Relaxed structures: Zr4BN3

In Zr4BN3, every Zr atom was replaced by Ti or Hf. Each began in the structure of Zr4BN3, and the atoms and the lattice relaxed within its symmetry.

Zr4BN3 (Pm-3m), relaxed in LAK (VASP):
{"group": "Pm-3m", "cell": {"a": 4.698}, "sites": [["B", "1b", 0.5, 0.5, 0.5], ["N", "3d", 0, 0, 0.5], ["Zr", "1a", 0, 0, 0], ["Zr", "3c", 0, 0.5, 0.5]]}

Ti4BN3 (Pm-3m), relaxed in LAK (VASP):
{"group": "Pm-3m", "cell": {"a": 4.329}, "sites": [["B", "1b", 0.5, 0.5, 0.5], ["N", "3d", 0, 0, 0.5], ["Ti", "1a", 0, 0, 0], ["Ti", "3c", 0, 0.5, 0.5]]}

Hf4BN3 (Pm-3m), relaxed in LAK (VASP):
{"group": "Pm-3m", "cell": {"a": 4.616}, "sites": [["B", "1b", 0.5, 0.5, 0.5], ["Hf", "1a", 0, 0, 0], ["Hf", "3c", 0, 0.5, 0.5], ["N", "3d", 0, 0, 0.5]]}

Ti4BN3 (Pm-3m), held on the lattice of Zr4BN3, relaxed in r2SCAN (our DFT code):
{"group": "Pm-3m", "cell": {"a": 4.656}, "sites": [["B", "1b", 0.5, 0.5, 0.5], ["N", "3d", 0, 0, 0.5], ["Ti", "1a", 0, 0, 0], ["Ti", "3c", 0, 0.5, 0.5]]}

Ti4BN3 (Pm-3m), held on the lattice of Zr4BN3, relaxed in PBEsol (our DFT code):
{"group": "Pm-3m", "cell": {"a": 4.618}, "sites": [["B", "1b", 0.5, 0.5, 0.5], ["N", "3d", 0, 0, 0.5], ["Ti", "1a", 0, 0, 0], ["Ti", "3c", 0, 0.5, 0.5]]}

Ti4BN3 (Pm-3m), held on the lattice of Zr4BN3, relaxed in LAK (VASP):
{"group": "Pm-3m", "cell": {"a": 4.698}, "sites": [["B", "1b", 0.5, 0.5, 0.5], ["N", "3d", 0, 0, 0.5], ["Ti", "1a", 0, 0, 0], ["Ti", "3c", 0, 0.5, 0.5]]}
